Crystal record: Ta3VS10 (P4mm)

This crystal was built from Ta3NbO10 (P4mm; itself made from Ta2O5 by substitution) by replacing O by S, then replacing Nb by V.

GPAW relaxed the cell in PBE, with GPAW's PBE PAW data sets, plane waves to 550 eV, Gaussian smearing of 0.1 eV. A copy was also relaxed with the machine-learned potential PET-OMat-S.

Computing times, on virtual CPUs of a shared server
Method | k-points | One run
PBE (GPAW) | 5×5×3 | 3.9 min on 8 CPUs
PET-OMat-S | n/a | under 1 s on 1 CPU
One run is the wall time to compute the 14-atom cell from scratch, at fixed geometry with those k-points, plus any analysis of its bands, orbitals and charges, which differs between methods.

A machine-learned potential finds that this structure, once disturbed, distorts and gains at least 145 meV per atom. The density of states is a broadened average over interpolated bands, and can be 20% or more from the value at the Fermi level itself. The formation energy's elemental references include the S8 molecule. The spins were started parallel, and another order may lie lower.

The crystal is tetragonal (P4mm). Its primitive cell in extended XYZ format, in Å:
14
Lattice="6.4215 0 0 0 6.4215 0 0 0 11.3585" pbc="T T T"
S 0 0 0.084
S 4.834 1.588 2.776
S 1.588 4.834 2.776
S 1.608 1.608 8.552
S 1.588 1.588 2.776
S 3.211 3.211 5.644
S 1.608 4.814 8.552
S 4.814 1.608 8.552
S 4.834 4.834 2.776
S 4.814 4.814 8.552
V 0 0 2.325
Ta 0 0 9.21
Ta 3.211 3.211 7.929
Ta 3.211 3.211 3.327

At 0 K, PET-OMat-S finds it unstable, with imaginary vibration at the zone centre (down to 116i cm⁻¹).

Property | PBE | PET-OMat-S
Formation energy (eV/atom) | −0.488 | −0.444
Spin moment per atom (μB) | 0.07 | n/a
Volume per atom (Å³) | 33.46 | 33.41
Density of states within 0.4 eV of E_F (states/eV per atom) | 0.46 | n/a

It has no band gap in PBE, and the states at the Fermi level are mainly S p and V d.